Relaxed structures: ZnAl2O4

One point defect at a time was put into ZnAl2O4: O vacancy; Zn vacancy; Al-on-Zn antisite. The perfect cell has 28 atoms. Its lattice was held, and the atoms relaxed.

A neutral Zn vacancy in ZnAl2O4 (Fd-3m), 28-atom cell, spin-polarized, relaxed in r2SCAN (VASP):
{"group": "P-4m2", "cell": {"a": 5.714, "c": 8.081}, "sites": [["Al", "4j", 0, 0.2513, 0.6236], ["Al", "4k", 0.2569, 0.5, 0.8755], ["O", "4j", 0, 0.2202, 0.3874], ["O", "4j", 0, 0.2974, 0.8587], ["O", "4k", 0.2229, 0.5, 0.6367], ["O", "4k", 0.2801, 0.5, 0.1115], ["Zn", "1c", 0.5, 0.5, 0.5], ["Zn", "2g", 0, 0.5, 0.2465]]}

A neutral Al-on-Zn antisite in ZnAl2O4 (Fd-3m), 28-atom cell, relaxed in r2SCAN (VASP):
{"group": "P-4m2", "cell": {"a": 5.714, "c": 8.081}, "sites": [["Al", "1a", 0, 0, 0], ["Al", "4j", 0, 0.2494, 0.6246], ["Al", "4k", 0.2533, 0.5, 0.8775], ["O", "4j", 0, 0.2193, 0.3892], ["O", "4j", 0, 0.2634, 0.8738], ["O", "4k", 0.2156, 0.5, 0.6484], ["O", "4k", 0.2783, 0.5, 0.1097], ["Zn", "1c", 0.5, 0.5, 0.5], ["Zn", "2g", 0, 0.5, 0.2532]]}

A neutral Al-on-Zn antisite in ZnAl2O4 (Fd-3m), 28-atom cell, relaxed in PBEsol (Quantum ESPRESSO):
{"group": "P-4m2", "cell": {"a": 5.726, "c": 8.098}, "sites": [["Al", "1a", 0, 0, 0], ["Al", "4j", 0, 0.2494, 0.6244], ["Al", "4k", 0.2533, 0.5, 0.8771], ["O", "4j", 0, 0.2204, 0.3888], ["O", "4j", 0, 0.264, 0.8729], ["O", "4k", 0.2173, 0.5, 0.6467], ["O", "4k", 0.2776, 0.5, 0.1102], ["Zn", "1c", 0.5, 0.5, 0.5], ["Zn", "2g", 0, 0.5, 0.2525]]}
